Relaxed structures: LaCr4Se8

In LaCr4Se8, the spins of the Cr atoms were started parallel, alternating in sign from one plane of Cr to the next, or absent. Indices refer to the conventional cell of the ordered crystal (R-3m). The atoms, the lattice and the sizes of the moments relaxed in each state.

LaCr4Se8 (R-3m), spins ferromagnetic, relaxed in r2SCAN (VASP):
{"group": "R-3m", "cell": {"a": 7.294, "c": 20.717}, "sites": [["Cr", "3b", 0, 0, 0.5], ["Cr", "9d", 0, 0.5, 0.5], ["La", "3a", 0, 0, 0], ["Se", "6c", 0, 0, 0.2354], ["Se", "18h", 0.0064, 0.5032, 0.2348]]}

LaCr4Se8 (R-3m), spins ferromagnetic, relaxed in PBEsol (VASP):
{"group": "R-3m", "cell": {"a": 7.212, "c": 20.228}, "sites": [["Cr", "3b", 0, 0, 0.5], ["Cr", "9d", 0, 0.5, 0.5], ["La", "3a", 0, 0, 0], ["Se", "6c", 0, 0, 0.2352], ["Se", "18h", 0.0083, 0.5041, 0.235]]}

LaCr4Se8 (started in R-3m), spins alternating (10-10) planes, relaxed in r2SCAN (VASP):
{"group": "C2/m", "cell": {"a": 12.363, "b": 7.3, "c": 8.08, "beta": 119.92}, "sites": [["Cr", "2c", 0, 0, 0.5], ["Cr", "2d", 0, 0.5, 0.5], ["Cr", "4f", 0.25, 0.25, 0.5], ["La", "2a", 0, 0, 0], ["Se", "4i", 0.2321, 0.5, 0.7051], ["Se", "4i", 0.2364, 0, 0.7073], ["Se", "8j", 0.0128, 0.2546, 0.2945]]}

LaCr4Se8 (started in R-3m), spins alternating (10-10) planes, relaxed in PBEsol (VASP):
{"group": "C2/m", "cell": {"a": 11.971, "b": 7.23, "c": 7.886, "beta": 118.75}, "sites": [["Cr", "2c", 0, 0, 0.5], ["Cr", "2d", 0, 0.5, 0.5], ["Cr", "4f", 0.25, 0.25, 0.5], ["La", "2a", 0, 0, 0], ["Se", "4i", 0.2314, 0.5, 0.7066], ["Se", "4i", 0.2367, 0, 0.7083], ["Se", "8j", 0.012, 0.2561, 0.2935]]}

LaCr4Se8 (R-3m), no spin, relaxed in r2SCAN (VASP):
{"group": "R-3m", "cell": {"a": 6.952, "c": 21.013}, "sites": [["Cr", "3b", 0, 0, 0.5], ["Cr", "9d", 0, 0.5, 0.5], ["La", "3a", 0, 0, 0], ["Se", "6c", 0, 0, 0.2348], ["Se", "18h", 0.0095, 0.5048, 0.2345]]}

LaCr4Se8 (R-3m), no spin, relaxed in PBEsol (VASP):
{"group": "R-3m", "cell": {"a": 6.812, "c": 20.961}, "sites": [["Cr", "3b", 0, 0, 0.5], ["Cr", "9d", 0, 0.5, 0.5], ["La", "3a", 0, 0, 0], ["Se", "6c", 0, 0, 0.2362], ["Se", "18h", 0.0107, 0.5053, 0.2351]]}

LaCr4Se8 (R-3m), no spin, relaxed in OFR2 (VASP):
{"group": "R-3m", "cell": {"a": 6.889, "c": 20.798}, "sites": [["Cr", "3b", 0, 0, 0.5], ["Cr", "9d", 0, 0.5, 0.5], ["La", "3a", 0, 0, 0], ["Se", "6c", 0, 0, 0.2358], ["Se", "18h", 0.0103, 0.5052, 0.2352]]}
